Relaxed structures: MgCd7SSe7

One point defect at a time was put into MgCd7SSe7: Se vacancy (site 4 of 7); S-on-Se antisite (site 6 of 7). The perfect cell has 48 atoms. Its lattice was held, and the atoms relaxed.

MgCd7SSe7 (P3m1), relaxed in HSE06:
{"group": "P3m1", "cell": {"a": 4.31, "c": 28.072}, "sites": [["Cd", "1a", 0, 0, 0.1224], ["Cd", "1a", 0, 0, 0.3768], ["Cd", "1a", 0, 0, 0.6312], ["Cd", "1c", "2/3", "1/3", 0.2496], ["Cd", "1c", "2/3", "1/3", 0.5039], ["Cd", "1c", "2/3", "1/3", 0.7484], ["Cd", "1c", "2/3", "1/3", 0.995], ["Mg", "1a", 0, 0, 0.873], ["S", "1c", "2/3", "1/3", 0.6575], ["Se", "1a", 0, 0, 0.0275], ["Se", "1a", 0, 0, 0.2819], ["Se", "1a", 0, 0, 0.5362], ["Se", "1a", 0, 0, 0.7809], ["Se", "1c", "2/3", "1/3", 0.1547], ["Se", "1c", "2/3", "1/3", 0.4091], ["Se", "1c", "2/3", "1/3", 0.9002]]}

A neutral Se vacancy (site 4 of 7) in MgCd7SSe7 (P3m1), 48-atom cell, relaxed in HSE06:
{"group": "P31m", "cell": {"a": 7.465, "c": 28.072}, "sites": [["Cd", "1a", 0, 0, 0.3709], ["Cd", "1a", 0, 0, 0.6497], ["Cd", "1a", 0, 0, 0.8768], ["Cd", "2b", "1/3", "2/3", 0.3737], ["Cd", "2b", "1/3", "2/3", 0.6232], ["Cd", "2b", "1/3", "2/3", 0.8687], ["Cd", "3c", 0, 0.6616, 0.0013], ["Cd", "3c", 0, 0.6663, 0.2531], ["Cd", "3c", 0, 0.6727, 0.5025], ["Cd", "3c", 0, 0.705, 0.7417], ["Mg", "1a", 0, 0, 0.1256], ["Mg", "2b", "1/3", "2/3", 0.1262], ["S", "3c", 0, 0.6652, 0.3447], ["Se", "1a", 0, 0, 0.2189], ["Se", "1a", 0, 0, 0.4662], ["Se", "1a", 0, 0, 0.9708], ["Se", "2b", "1/3", "2/3", 0.219], ["Se", "2b", "1/3", "2/3", 0.4698], ["Se", "2b", "1/3", "2/3", 0.7186], ["Se", "2b", "1/3", "2/3", 0.9655], ["Se", "3c", 0, 0.6656, 0.0969], ["Se", "3c", 0, 0.6759, 0.8377], ["Se", "3c", 0, 0.6847, 0.5982]]}

A neutral Se vacancy (site 4 of 7) in MgCd7SSe7 (P3m1), 48-atom cell, relaxed in PBEsol:
{"group": "P31m", "cell": {"a": 7.394, "c": 27.822}, "sites": [["Cd", "1a", 0, 0, 0.3714], ["Cd", "1a", 0, 0, 0.6531], ["Cd", "1a", 0, 0, 0.8767], ["Cd", "2b", "1/3", "2/3", 0.3749], ["Cd", "2b", "1/3", "2/3", 0.6242], ["Cd", "2b", "1/3", "2/3", 0.8662], ["Cd", "3c", 0, 0.6597, 0.9999], ["Cd", "3c", 0, 0.6663, 0.2542], ["Cd", "3c", 0, 0.6737, 0.5039], ["Cd", "3c", 0, 0.7146, 0.7397], ["Mg", "1a", 0, 0, 0.1251], ["Mg", "2b", "1/3", "2/3", 0.126], ["S", "3c", 0, 0.6648, 0.3458], ["Se", "1a", 0, 0, 0.2195], ["Se", "1a", 0, 0, 0.4668], ["Se", "1a", 0, 0, 0.9705], ["Se", "2b", "1/3", "2/3", 0.2198], ["Se", "2b", "1/3", "2/3", 0.4713], ["Se", "2b", "1/3", "2/3", 0.7193], ["Se", "2b", "1/3", "2/3", 0.9633], ["Se", "3c", 0, 0.6652, 0.0956], ["Se", "3c", 0, 0.6783, 0.8359], ["Se", "3c", 0, 0.688, 0.5997]]}

A neutral Se vacancy (site 4 of 7) in MgCd7SSe7 (P3m1), 48-atom cell, relaxed in r2SCAN:
{"group": "P31m", "cell": {"a": 7.451, "c": 28.043}, "sites": [["Cd", "1a", 0, 0, 0.1229], ["Cd", "1a", 0, 0, 0.3476], ["Cd", "1a", 0, 0, 0.6291], ["Cd", "2b", "1/3", "2/3", 0.1326], ["Cd", "2b", "1/3", "2/3", 0.3764], ["Cd", "2b", "1/3", "2/3", 0.6257], ["Cd", "3c", 0, 0.289, 0.2594], ["Cd", "3c", 0, 0.3265, 0.4967], ["Cd", "3c", 0, 0.3337, 0.7466], ["Cd", "3c", 0, 0.3397, 0.9992], ["Mg", "1a", 0, 0, 0.8747], ["Mg", "2b", "1/3", "2/3", 0.874], ["S", "3c", 0, 0.3352, 0.6549], ["Se", "1a", 0, 0, 0.0291], ["Se", "1a", 0, 0, 0.5337], ["Se", "1a", 0, 0, 0.7812], ["Se", "2b", "1/3", "2/3", 0.0356], ["Se", "2b", "1/3", "2/3", 0.281], ["Se", "2b", "1/3", "2/3", 0.5294], ["Se", "2b", "1/3", "2/3", 0.781], ["Se", "3c", 0, 0.3128, 0.4009], ["Se", "3c", 0, 0.3226, 0.1633], ["Se", "3c", 0, 0.3347, 0.9034]]}

A neutral Se vacancy (site 4 of 7) in MgCd7SSe7 (P3m1), 48-atom cell, relaxed in r2SCAN+rVV10:
{"group": "P31m", "cell": {"a": 7.416, "c": 27.9}, "sites": [["Cd", "1a", 0, 0, 0.1226], ["Cd", "1a", 0, 0, 0.3468], ["Cd", "1a", 0, 0, 0.6291], ["Cd", "2b", "1/3", "2/3", 0.1338], ["Cd", "2b", "1/3", "2/3", 0.3759], ["Cd", "2b", "1/3", "2/3", 0.6251], ["Cd", "3c", 0, 0.2843, 0.2601], ["Cd", "3c", 0, 0.3258, 0.4962], ["Cd", "3c", 0, 0.3338, 0.7463], ["Cd", "3c", 0, 0.341, 0.9996], ["Mg", "1a", 0, 0, 0.875], ["Mg", "2b", "1/3", "2/3", 0.8741], ["S", "3c", 0, 0.3356, 0.6545], ["Se", "1a", 0, 0, 0.0289], ["Se", "1a", 0, 0, 0.5337], ["Se", "1a", 0, 0, 0.7812], ["Se", "2b", "1/3", "2/3", 0.0366], ["Se", "2b", "1/3", "2/3", 0.2804], ["Se", "2b", "1/3", "2/3", 0.5288], ["Se", "2b", "1/3", "2/3", 0.7809], ["Se", "3c", 0, 0.3115, 0.4004], ["Se", "3c", 0, 0.3213, 0.1639], ["Se", "3c", 0, 0.3349, 0.9037]]}

A neutral S-on-Se antisite (site 6 of 7) in MgCd7SSe7 (P3m1), 48-atom cell, relaxed in HSE06:
{"group": "P31m", "cell": {"a": 7.465, "c": 28.072}, "sites": [["Cd", "1a", 0, 0, 0.3685], ["Cd", "1a", 0, 0, 0.6235], ["Cd", "1a", 0, 0, 0.8811], ["Cd", "2b", "1/3", "2/3", 0.3687], ["Cd", "2b", "1/3", "2/3", 0.624], ["Cd", "2b", "1/3", "2/3", 0.878], ["Cd", "3c", 0, 0.6657, 0.251], ["Cd", "3c", 0, 0.6667, 0.4963], ["Cd", "3c", 0, 0.6676, 0.7515], ["Cd", "3c", 0, 0.6765, 0.0034], ["Mg", "1a", 0, 0, 0.127], ["Mg", "2b", "1/3", "2/3", 0.1255], ["S", "1a", 0, 0, 0.9726], ["S", "3c", 0, 0.6664, 0.342], ["Se", "1a", 0, 0, 0.2189], ["Se", "1a", 0, 0, 0.4637], ["Se", "1a", 0, 0, 0.7185], ["Se", "2b", "1/3", "2/3", 0.2179], ["Se", "2b", "1/3", "2/3", 0.4638], ["Se", "2b", "1/3", "2/3", 0.7191], ["Se", "2b", "1/3", "2/3", 0.9729], ["Se", "3c", 0, 0.6663, 0.5913], ["Se", "3c", 0, 0.6684, 0.0984], ["Se", "3c", 0, 0.6689, 0.8465]]}

A neutral S-on-Se antisite (site 6 of 7) in MgCd7SSe7 (P3m1), 48-atom cell, relaxed in PBEsol:
{"group": "P31m", "cell": {"a": 7.394, "c": 27.822}, "sites": [["Cd", "1a", 0, 0, 0.3686], ["Cd", "1a", 0, 0, 0.6234], ["Cd", "1a", 0, 0, 0.881], ["Cd", "2b", "1/3", "2/3", 0.3688], ["Cd", "2b", "1/3", "2/3", 0.6241], ["Cd", "2b", "1/3", "2/3", 0.8778], ["Cd", "3c", 0, 0.6655, 0.2517], ["Cd", "3c", 0, 0.6667, 0.4964], ["Cd", "3c", 0, 0.6678, 0.7514], ["Cd", "3c", 0, 0.6768, 0.003], ["Mg", "1a", 0, 0, 0.1271], ["Mg", "2b", "1/3", "2/3", 0.1254], ["S", "1a", 0, 0, 0.9723], ["S", "3c", 0, 0.6664, 0.3426], ["Se", "1a", 0, 0, 0.2197], ["Se", "1a", 0, 0, 0.4638], ["Se", "1a", 0, 0, 0.7183], ["Se", "2b", "1/3", "2/3", 0.2184], ["Se", "2b", "1/3", "2/3", 0.4639], ["Se", "2b", "1/3", "2/3", 0.719], ["Se", "2b", "1/3", "2/3", 0.9725], ["Se", "3c", 0, 0.6662, 0.5913], ["Se", "3c", 0, 0.6685, 0.0979], ["Se", "3c", 0, 0.6691, 0.8462]]}

A neutral S-on-Se antisite (site 6 of 7) in MgCd7SSe7 (P3m1), 48-atom cell, relaxed in r2SCAN:
{"group": "P31m", "cell": {"a": 7.451, "c": 28.043}, "sites": [["Cd", "1a", 0, 0, 0.1188], ["Cd", "1a", 0, 0, 0.3766], ["Cd", "1a", 0, 0, 0.6316], ["Cd", "2b", "1/3", "2/3", 0.122], ["Cd", "2b", "1/3", "2/3", 0.3759], ["Cd", "2b", "1/3", "2/3", 0.6314], ["Cd", "3c", 0, 0.3235, 0.9965], ["Cd", "3c", 0, 0.3322, 0.2485], ["Cd", "3c", 0, 0.3333, 0.5037], ["Cd", "3c", 0, 0.3343, 0.7489], ["Mg", "1a", 0, 0, 0.873], ["Mg", "2b", "1/3", "2/3", 0.8745], ["S", "1a", 0, 0, 0.0273], ["S", "3c", 0, 0.3336, 0.6579], ["Se", "1a", 0, 0, 0.2816], ["Se", "1a", 0, 0, 0.5364], ["Se", "1a", 0, 0, 0.7811], ["Se", "2b", "1/3", "2/3", 0.0272], ["Se", "2b", "1/3", "2/3", 0.2809], ["Se", "2b", "1/3", "2/3", 0.5363], ["Se", "2b", "1/3", "2/3", 0.7822], ["Se", "3c", 0, 0.3309, 0.1535], ["Se", "3c", 0, 0.3316, 0.9015], ["Se", "3c", 0, 0.3338, 0.4088]]}

A neutral S-on-Se antisite (site 6 of 7) in MgCd7SSe7 (P3m1), 48-atom cell, relaxed in r2SCAN+rVV10:
{"group": "P31m", "cell": {"a": 7.416, "c": 27.9}, "sites": [["Cd", "1a", 0, 0, 0.1188], ["Cd", "1a", 0, 0, 0.3767], ["Cd", "1a", 0, 0, 0.6316], ["Cd", "2b", "1/3", "2/3", 0.1221], ["Cd", "2b", "1/3", "2/3", 0.3759], ["Cd", "2b", "1/3", "2/3", 0.6314], ["Cd", "3c", 0, 0.3235, 0.9966], ["Cd", "3c", 0, 0.3321, 0.2485], ["Cd", "3c", 0, 0.3333, 0.5037], ["Cd", "3c", 0, 0.3345, 0.7487], ["Mg", "1a", 0, 0, 0.873], ["Mg", "2b", "1/3", "2/3", 0.8746], ["S", "1a", 0, 0, 0.0274], ["S", "3c", 0, 0.3336, 0.6577], ["Se", "1a", 0, 0, 0.2818], ["Se", "1a", 0, 0, 0.5364], ["Se", "1a", 0, 0, 0.781], ["Se", "2b", "1/3", "2/3", 0.0273], ["Se", "2b", "1/3", "2/3", 0.2809], ["Se", "2b", "1/3", "2/3", 0.5363], ["Se", "2b", "1/3", "2/3", 0.7822], ["Se", "3c", 0, 0.3307, 0.1536], ["Se", "3c", 0, 0.3316, 0.9015], ["Se", "3c", 0, 0.3339, 0.4088]]}
